Cu2CdPbS2Se2 (C2)

Cu2CdPbS2Se2 was modelled from Cu2CdGeS2Se2 (C2) by replacing Ge by Pb.

Method
Structure relaxed by r2SCAN in our DFT code. Relaxed separately: PBEsol (our DFT code) and the machine-learned potential PET-OMAD-S.

Computing times, on virtual CPUs of a shared AMD EPYC server
Method | k-points | One run
r2SCAN (our DFT code) | 7×7×7 | 3.5 min on 1 CPU
PBEsol (our DFT code) | 7×7×7 | 2.2 min on 1 CPU
MS-PBEl (VASP) | 7×7×7 | not given
r2SCAN+rVV10+SOC (our DFT code) | 7×7×7 | 96 s on 8 CPUs
HSE06 (VASP) | 4×4×4 | not given
HISS+SOC (our DFT code) | 7×7×7 | 9.2 min on 16 CPUs
PET-OMAD-S | n/a | under 1 s on 1 CPU
One run is the wall time to compute the 8-atom cell from scratch, at fixed geometry with those k-points, plus any analysis of its bands, orbitals and charges, which differs between methods.

The formation energy's elemental references include the S8 molecule. The density of states is a broadened average over interpolated bands, and can be 20% or more from the value at the Fermi level itself.

Properties
Property | r2SCAN | PBEsol | PET-OMAD-S
Formation energy (eV/atom) | −0.418 | −0.302 | −0.296
Volume per atom (Å³) | 23.69 | 23.09 | 23.06
Bulk modulus (GPa) | n/a | n/a | 60
Density of states at E_F (states/eV per atom) | 0.22 | 0.26 | n/a
Highest phonon at Γ (cm⁻¹) | 280 | 287 | 282

It has no band gap in r2SCAN, and the states at the Fermi level are mainly Cu d, Se p and S p.

Stability
At 0 K, r2SCAN finds no imaginary vibration at the zone centre.

Structure
data_Cu2CdPbS2Se2
_symmetry_space_group_name_H-M 'C2'
_symmetry_Int_Tables_number 5
_cell_length_a 12.758
_cell_length_b 5.76
_cell_length_c 5.779
_cell_angle_alpha 90
_cell_angle_beta 116.81
_cell_angle_gamma 90
loop_
_atom_site_label
_atom_site_fract_x
_atom_site_fract_y
_atom_site_fract_z
S1 0.1442 0.2582 0.3884
Cu1 0.2503 0.0027 0.2768
Pb1 0 0.0141 0.5
Se1 0.3523 0.2491 0.0989
Cd1 0 0.4933 0